Trigonal SrPb2MgNb2O9 from first principles

This crystal was derived from Ba3MgNb2O9 (P-3m1) by replacing Ba by Sr, then replacing 66.7% of the Sr by Pb in an ordered pattern.

PBE: plane-wave DFT, gave the structure
HSEsol: hybrid DFT, at the PBE geometry
MACE-MPA-0: machine-learned potential, relaxed for itself
r2SCAN+rVV10: meta-GGA DFT, relaxed for itself

Computing times, on virtual CPUs of a shared Intel Xeon (Granite Rapids) server
Method | k-points | One run
PBE | 5×5×3 | 18 s on 1 CPU
r2SCAN+rVV10 | 5×5×3 | 51 s on 1 CPU
HSEsol | 3×3×2 | 1.7 min on 1 CPU
MACE-MPA-0 | n/a | under 1 s on 1 CPU
One run is the wall time to compute the 15-atom cell from scratch, at fixed geometry with those k-points, plus any analysis of its bands, orbitals and charges, which differs between methods.

A machine-learned potential finds that this structure, once disturbed, distorts and gains at least 12 meV per atom. Spin-orbit coupling is left out of the properties listed below, though the crystal holds Pb.

data_SrPb2MgNb2O9
_symmetry_space_group_name_H-M 'P-3m1'
_symmetry_Int_Tables_number 164
_cell_length_a 5.733
_cell_length_b 5.733
_cell_length_c 7.071
_cell_angle_alpha 90
_cell_angle_beta 90
_cell_angle_gamma 120
loop_
_atom_site_label
_atom_site_fract_x
_atom_site_fract_y
_atom_site_fract_z
O1 0.1671 0.3341 0.322
O2 0 0.5 0
Mg1 0 0 0.5
Nb1 0.3333 0.6667 0.1879
Sr1 0 0 0
Pb1 0.6667 0.3333 0.3059

Property | Method and value
Band gap (eV) | PBE gives 2.80, HSEsol gives 4.12, r2SCAN+rVV10 gives 3.29
Formation energy (eV/atom) | PBE gives −2.359, MACE-MPA-0 gives −2.470, r2SCAN+rVV10 gives −2.658
Volume per atom (Å³) | PBE gives 13.42, MACE-MPA-0 gives 13.59, r2SCAN+rVV10 gives 12.88
Harmonic-mean electron mass (m_e) | PBE gives 0.682, r2SCAN+rVV10 gives 0.716

In PBE the gap is indirect; the valence edge is mainly O p; the conduction edge is mainly Nb d.

At 0 K, PBE finds it unstable, with imaginary vibration at the zone centre (down to 75i cm⁻¹).